Monoclinic NaAgCo2O3 from first principles

The starting structure is that of Na2Co2O3 (C2/c), with the Na on one of its sites replaced by Ag.

VASP relaxed the atoms and the lattice in PBE+U, with PBE PAW potentials (O, Na_pv, Co, Ag), a 520 eV cutoff, Gaussian smearing of 0.05 eV, U = 3.32 eV on Co d and 3×3×4 k-points along the computed cell's own vectors. r2SCAN was run once at that geometry, with no U, from the same starting spins. The spins are collinear and spin–orbit coupling is left out, so no moment has an orbital part. An atom's moment is the part within a sphere round it, so the atoms' moments needn't add up to the cell's. In a test, such moments on V to Ni lay typically 0.2 to 0.4 μB from measured ordered moments. In a test, a search of spin orders like the one below ended with antiparallel spins for three in four known antiferromagnets, and with parallel ones for seven in eight ferromagnets.

Computing times, on virtual CPUs of a shared Intel Xeon server
Method | k-points | Work | Runs | Total CPU time
PBE+U (VASP) | 3×3×4 | 1 cell of 28 atoms, relaxed | 6 | 8.9 h
r2SCAN (VASP) | 3×3×4 | 1 cell of 28 atoms, fixed geometry | 1 | 2.7 h
A total includes any relaxation, mostly from another method's geometry, and further runs for band edges, spin states, other properties or references, whose cells and meshes can differ.

The PBE+U formation energy is against the pure elements, each relaxed by the same method but with no U on Co. It includes the fitted corrections of Wang et al. (2021) that the Materials Project uses: −0.687 eV for each O and −1.638 eV for each Co. In a test on known compounds, such values lay typically 0.05 eV per atom from measured enthalpies, and over 0.18 in one case of ten. It doesn't show whether the crystal is stable against other compounds.

The crystal is monoclinic (C2/c). Its 28-atom cell in extended XYZ format, in Å:
28
Lattice="6.6073 -5.2428 0.0684 6.6073 5.2428 0.0684 -2.4192 0 5.2466" pbc="T T T"
O 2.606 -0.719 5.112
O 2.397 2.395 5.14
O 8.825 1.404 5.156
O 3.815 0.719 2.489
O 3.607 -2.395 2.517
O 10.035 -1.404 2.533
O 0.761 1.404 2.851
O 7.189 2.395 2.866
O 6.98 -0.719 2.895
O 1.971 -1.404 0.227
O 8.398 -2.395 0.243
O 8.19 0.719 0.272
Na 4.793 2.65 4.003
Na 4.793 -0.918 4.003
Na 6.003 0.918 1.38
Na 6.003 -2.65 1.38
Co 2.339 0.782 3.843
Co 2.157 -2.236 3.958
Co 3.548 -0.782 1.22
Co 3.367 2.236 1.335
Co 7.428 -2.236 4.049
Co 7.247 0.782 4.163
Co 8.638 2.236 1.425
Co 8.457 -0.782 1.54
Ag 0.15 -0.651 2.586
Ag -1.059 0.651 5.209
Ag 11.855 -0.651 0.174
Ag 10.645 0.651 2.798

Spin moments in μB, in the same order of atoms:
PBE+U: −0.05 0.04 0.02 0.05 −0.04 −0.02 0.02 0.04 −0.05 −0.02 −0.04 0.05 0.00 0.00 0.00 0.00 2.59 −2.59 −2.59 2.59 −2.59 2.59 2.59 −2.59 0.00 0.00 0.00 0.00
r2SCAN: −0.08 0.05 0.02 0.08 −0.05 −0.02 0.02 0.05 −0.08 −0.02 −0.05 0.08 0.00 0.00 0.00 0.00 2.49 −2.50 −2.49 2.50 −2.50 2.49 2.50 −2.49 0.00 0.00 0.00 0.00

Net spin moment of the 28-atom cell: PBE+U gives 0.00 μB, r2SCAN gives 0.00 μB
Formation energy: PBE+U gives −1.105 eV/atom
Volume: PBE+U gives 13.04 Å³ per atom

In PBE+U the state given has antiparallel spins that cancel, and a gap at the computed k-points. Its spins started with sizes of 4 μB on Co. The crystal was first relaxed from a start with parallel spins, and two other patterns of signs were then tried at that geometry. The lower lay 45 meV per atom of Co below the first state, so it was relaxed in its turn and is the one given. The first had parallel spins, with a net moment of 24.00 μB for this cell. An order that wasn't tried may lie lower. The relaxation kept the symmetry of the atoms and their starting spins. Any distortions of under 0.02 Å were then averaged out.